Relaxed structures: Ti2GaC

In Ti2GaC, one Ti atom in 16 was replaced by Mg, Pb or Bi. All runs used one cell of 32 atoms, in which the atoms and the lattice relaxed.

Ti2GaC (P63/mmc), relaxed in SOGGA (VASP):
{"group": "P6_3/mmc", "cell": {"a": 3.036, "c": 13.286}, "sites": [["C", "2a", 0, 0, 0], ["Ga", "2d", "1/3", "2/3", 0.75], ["Ti", "4f", "1/3", "2/3", 0.0855]]}

Mg substituting for Ti in Ti2GaC (P63/mmc), 1 in 16, relaxed in r2SCAN (our DFT code):
{"group": "P3m1", "cell": {"a": 6.149, "c": 13.406}, "sites": [["C", "1b", "1/3", "2/3", 0.001], ["C", "1b", "1/3", "2/3", 0.4998], ["C", "3d", 0.3333, 0.1666, 0.0007], ["C", "3d", 0.3435, 0.1717, 0.4957], ["Ga", "1a", 0, 0, 0.25], ["Ga", "1c", "2/3", "1/3", 0.7498], ["Ga", "3d", 0.0069, 0.5034, 0.2495], ["Ga", "3d", 0.1759, 0.3518, 0.7521], ["Mg", "1a", 0, 0, 0.5941], ["Ti", "1a", 0, 0, 0.9152], ["Ti", "1c", "2/3", "1/3", 0.0865], ["Ti", "1c", "2/3", "1/3", 0.4099], ["Ti", "3d", 0.1647, 0.3295, 0.4152], ["Ti", "3d", 0.1668, 0.3336, 0.0857], ["Ti", "3d", 0.5002, 0.0003, 0.9154], ["Ti", "3d", 0.5012, 0.0023, 0.5837]]}

Mg substituting for Ti in Ti2GaC (P63/mmc), 1 in 16, relaxed in PBEsol (our DFT code):
{"group": "P3m1", "cell": {"a": 6.102, "c": 13.346}, "sites": [["C", "1b", "1/3", "2/3", 0.0009], ["C", "1b", "1/3", "2/3", 0.4997], ["C", "3d", 0.3333, 0.1666, 0.0008], ["C", "3d", 0.3434, 0.1717, 0.4956], ["Ga", "1a", 0, 0, 0.25], ["Ga", "1c", "2/3", "1/3", 0.7496], ["Ga", "3d", 0.0057, 0.5029, 0.2495], ["Ga", "3d", 0.1754, 0.3508, 0.7525], ["Mg", "1a", 0, 0, 0.5941], ["Ti", "1a", 0, 0, 0.9156], ["Ti", "1c", "2/3", "1/3", 0.0863], ["Ti", "1c", "2/3", "1/3", 0.4099], ["Ti", "3d", 0.1649, 0.3297, 0.4151], ["Ti", "3d", 0.1668, 0.3336, 0.0855], ["Ti", "3d", 0.5003, 0.0007, 0.9156], ["Ti", "3d", 0.5011, 0.0023, 0.5834]]}

Mg substituting for Ti in Ti2GaC (P63/mmc), 1 in 16, relaxed in SOGGA (VASP):
{"group": "P3m1", "cell": {"a": 6.084, "c": 13.336}, "sites": [["C", "1b", "1/3", "2/3", 0.0009], ["C", "1b", "1/3", "2/3", 0.4996], ["C", "3d", 0.3333, 0.1667, 0.0008], ["C", "3d", 0.3432, 0.1716, 0.4956], ["Ga", "1a", 0, 0, 0.25], ["Ga", "1c", "2/3", "1/3", 0.7496], ["Ga", "3d", 0.0054, 0.5027, 0.2495], ["Ga", "3d", 0.175, 0.3501, 0.7525], ["Mg", "1a", 0, 0, 0.5941], ["Ti", "1a", 0, 0, 0.9155], ["Ti", "1c", "2/3", "1/3", 0.0864], ["Ti", "1c", "2/3", "1/3", 0.4099], ["Ti", "3d", 0.1649, 0.3298, 0.4149], ["Ti", "3d", 0.1668, 0.3336, 0.0857], ["Ti", "3d", 0.5003, 0.0007, 0.9155], ["Ti", "3d", 0.5011, 0.0022, 0.5835]]}

Mg substituting for Ti in Ti2GaC (P63/mmc), 1 in 16, relaxed in HSE06 (our DFT code):
{"group": "P3m1", "cell": {"a": 6.118, "c": 13.431}, "sites": [["C", "1b", "1/3", "2/3", 0.001], ["C", "1b", "1/3", "2/3", 0.4996], ["C", "3d", 0.3333, 0.1667, 0.0007], ["C", "3d", 0.344, 0.172, 0.4956], ["Ga", "1a", 0, 0, 0.25], ["Ga", "1c", "2/3", "1/3", 0.7499], ["Ga", "3d", 0.0052, 0.5026, 0.2494], ["Ga", "3d", 0.1743, 0.3486, 0.7523], ["Mg", "1a", 0, 0, 0.5933], ["Ti", "1a", 0, 0, 0.9164], ["Ti", "1c", "2/3", "1/3", 0.0853], ["Ti", "1c", "2/3", "1/3", 0.4108], ["Ti", "3d", 0.1646, 0.3291, 0.416], ["Ti", "3d", 0.1668, 0.3336, 0.0848], ["Ti", "3d", 0.5001, 0.0002, 0.9163], ["Ti", "3d", 0.5011, 0.0022, 0.5828]]}

Pb substituting for Ti in Ti2GaC (P63/mmc), 1 in 16, relaxed in r2SCAN (our DFT code):
{"group": "P3m1", "cell": {"a": 6.182, "c": 13.463}, "sites": [["C", "1b", "1/3", "2/3", 0.0015], ["C", "1b", "1/3", "2/3", 0.497], ["C", "3d", 0.3327, 0.1663, 0.0015], ["C", "3d", 0.3474, 0.1737, 0.4894], ["Ga", "1a", 0, 0, 0.2491], ["Ga", "1c", "2/3", "1/3", 0.7485], ["Ga", "3d", 0.0083, 0.5041, 0.2478], ["Ga", "3d", 0.1894, 0.3788, 0.7591], ["Pb", "1a", 0, 0, 0.6173], ["Ti", "1a", 0, 0, 0.9163], ["Ti", "1c", "2/3", "1/3", 0.0874], ["Ti", "1c", "2/3", "1/3", 0.405], ["Ti", "3d", 0.1656, 0.3312, 0.413], ["Ti", "3d", 0.1668, 0.3336, 0.0854], ["Ti", "3d", 0.5019, 0.0038, 0.5794], ["Ti", "3d", 0.5019, 0.0038, 0.917]]}

Pb substituting for Ti in Ti2GaC (P63/mmc), 1 in 16, relaxed in PBEsol (our DFT code):
{"group": "P3m1", "cell": {"a": 6.133, "c": 13.398}, "sites": [["C", "1b", "1/3", "2/3", 0.0014], ["C", "1b", "1/3", "2/3", 0.497], ["C", "3d", 0.3329, 0.1664, 0.0016], ["C", "3d", 0.3474, 0.1737, 0.4895], ["Ga", "1a", 0, 0, 0.2492], ["Ga", "1c", "2/3", "1/3", 0.7483], ["Ga", "3d", 0.007, 0.5035, 0.2478], ["Ga", "3d", 0.1877, 0.3754, 0.7594], ["Pb", "1a", 0, 0, 0.6147], ["Ti", "1a", 0, 0, 0.9167], ["Ti", "1c", "2/3", "1/3", 0.0872], ["Ti", "1c", "2/3", "1/3", 0.4053], ["Ti", "3d", 0.1659, 0.3318, 0.4129], ["Ti", "3d", 0.1668, 0.3336, 0.0854], ["Ti", "3d", 0.5016, 0.0031, 0.5796], ["Ti", "3d", 0.5019, 0.0037, 0.9172]]}

Pb substituting for Ti in Ti2GaC (P63/mmc), 1 in 16, relaxed in SOGGA (VASP):
{"group": "P3m1", "cell": {"a": 6.113, "c": 13.385}, "sites": [["C", "1b", "1/3", "2/3", 0.0013], ["C", "1b", "1/3", "2/3", 0.497], ["C", "3d", 0.3329, 0.1664, 0.0015], ["C", "3d", 0.3471, 0.1735, 0.4899], ["Ga", "1a", 0, 0, 0.2492], ["Ga", "1c", "2/3", "1/3", 0.7483], ["Ga", "3d", 0.0063, 0.5032, 0.2478], ["Ga", "3d", 0.1869, 0.3738, 0.7591], ["Pb", "1a", 0, 0, 0.6135], ["Ti", "1a", 0, 0, 0.9166], ["Ti", "1c", "2/3", "1/3", 0.0872], ["Ti", "1c", "2/3", "1/3", 0.4056], ["Ti", "3d", 0.166, 0.332, 0.4128], ["Ti", "3d", 0.1668, 0.3336, 0.0855], ["Ti", "3d", 0.5014, 0.0028, 0.58], ["Ti", "3d", 0.5018, 0.0036, 0.917]]}

Pb substituting for Ti in Ti2GaC (P63/mmc), 1 in 16, relaxed in HSE06 (our DFT code):
{"group": "P3m1", "cell": {"a": 6.149, "c": 13.466}, "sites": [["C", "1b", "1/3", "2/3", 0.0013], ["C", "1b", "1/3", "2/3", 0.4969], ["C", "3d", 0.3327, 0.1664, 0.0013], ["C", "3d", 0.3477, 0.1738, 0.4899], ["Ga", "1a", 0, 0, 0.2493], ["Ga", "1c", "2/3", "1/3", 0.7481], ["Ga", "3d", 0.006, 0.503, 0.2478], ["Ga", "3d", 0.1872, 0.3745, 0.7589], ["Pb", "1a", 0, 0, 0.6146], ["Ti", "1a", 0, 0, 0.9173], ["Ti", "1c", "2/3", "1/3", 0.0862], ["Ti", "1c", "2/3", "1/3", 0.4062], ["Ti", "3d", 0.1656, 0.3312, 0.4141], ["Ti", "3d", 0.1668, 0.3336, 0.0845], ["Ti", "3d", 0.5016, 0.0031, 0.5793], ["Ti", "3d", 0.5018, 0.0037, 0.9174]]}

Bi substituting for Ti in Ti2GaC (P63/mmc), 1 in 16, relaxed in r2SCAN (our DFT code):
{"group": "P3m1", "cell": {"a": 6.181, "c": 13.573}, "sites": [["Bi", "1a", 0, 0, 0.6204], ["C", "1b", "1/3", "2/3", 0.0033], ["C", "1b", "1/3", "2/3", 0.4958], ["C", "3d", 0.3325, 0.1662, 0.0021], ["C", "3d", 0.3486, 0.1743, 0.4865], ["Ga", "1a", 0, 0, 0.2482], ["Ga", "1c", "2/3", "1/3", 0.7496], ["Ga", "3d", 0.0103, 0.5051, 0.247], ["Ga", "3d", 0.1904, 0.3809, 0.7627], ["Ti", "1a", 0, 0, 0.9147], ["Ti", "1c", "2/3", "1/3", 0.0881], ["Ti", "1c", "2/3", "1/3", 0.4028], ["Ti", "3d", 0.1657, 0.3314, 0.4116], ["Ti", "3d", 0.1663, 0.3327, 0.0858], ["Ti", "3d", 0.5016, 0.0033, 0.9194], ["Ti", "3d", 0.5027, 0.0055, 0.5772]]}

Bi substituting for Ti in Ti2GaC (P63/mmc), 1 in 16, relaxed in PBEsol (our DFT code):
{"group": "P3m1", "cell": {"a": 6.132, "c": 13.495}, "sites": [["Bi", "1a", 0, 0, 0.616], ["C", "1b", "1/3", "2/3", 0.0032], ["C", "1b", "1/3", "2/3", 0.4958], ["C", "3d", 0.3324, 0.1662, 0.0022], ["C", "3d", 0.3481, 0.174, 0.4871], ["Ga", "1a", 0, 0, 0.2485], ["Ga", "1c", "2/3", "1/3", 0.7492], ["Ga", "3d", 0.0077, 0.5039, 0.2471], ["Ga", "3d", 0.1886, 0.3773, 0.7625], ["Ti", "1a", 0, 0, 0.9154], ["Ti", "1c", "2/3", "1/3", 0.0877], ["Ti", "1c", "2/3", "1/3", 0.4037], ["Ti", "3d", 0.166, 0.3321, 0.4115], ["Ti", "3d", 0.1664, 0.3328, 0.0859], ["Ti", "3d", 0.5016, 0.0031, 0.9194], ["Ti", "3d", 0.502, 0.004, 0.5778]]}

Bi substituting for Ti in Ti2GaC (P63/mmc), 1 in 16, relaxed in SOGGA (VASP):
{"group": "P3m1", "cell": {"a": 6.113, "c": 13.477}, "sites": [["Bi", "1a", 0, 0, 0.6146], ["C", "1b", "1/3", "2/3", 0.0031], ["C", "1b", "1/3", "2/3", 0.4958], ["C", "3d", 0.3325, 0.1662, 0.0021], ["C", "3d", 0.3475, 0.1738, 0.4877], ["Ga", "1a", 0, 0, 0.2486], ["Ga", "1c", "2/3", "1/3", 0.7491], ["Ga", "3d", 0.0069, 0.5034, 0.2472], ["Ga", "3d", 0.188, 0.376, 0.7621], ["Ti", "1a", 0, 0, 0.9153], ["Ti", "1c", "2/3", "1/3", 0.0876], ["Ti", "1c", "2/3", "1/3", 0.4041], ["Ti", "3d", 0.1661, 0.3323, 0.4114], ["Ti", "3d", 0.1664, 0.3328, 0.086], ["Ti", "3d", 0.5015, 0.003, 0.919], ["Ti", "3d", 0.5017, 0.0035, 0.5783]]}

Bi substituting for Ti in Ti2GaC (P63/mmc), 1 in 16, relaxed in HSE06 (our DFT code):
{"group": "P3m1", "cell": {"a": 6.146, "c": 13.614}, "sites": [["Bi", "1a", 0, 0, 0.6175], ["C", "1b", "1/3", "2/3", 0.0037], ["C", "1b", "1/3", "2/3", 0.4954], ["C", "3d", 0.3325, 0.1663, 0.0023], ["C", "3d", 0.3492, 0.1746, 0.4863], ["Ga", "1a", 0, 0, 0.2482], ["Ga", "1c", "2/3", "1/3", 0.7496], ["Ga", "3d", 0.0076, 0.5038, 0.2469], ["Ga", "3d", 0.1882, 0.3763, 0.7633], ["Ti", "1a", 0, 0, 0.9159], ["Ti", "1c", "2/3", "1/3", 0.0869], ["Ti", "1c", "2/3", "1/3", 0.4035], ["Ti", "3d", 0.1655, 0.331, 0.4125], ["Ti", "3d", 0.1662, 0.3324, 0.0852], ["Ti", "3d", 0.5014, 0.0029, 0.9204], ["Ti", "3d", 0.5027, 0.0055, 0.5764]]}
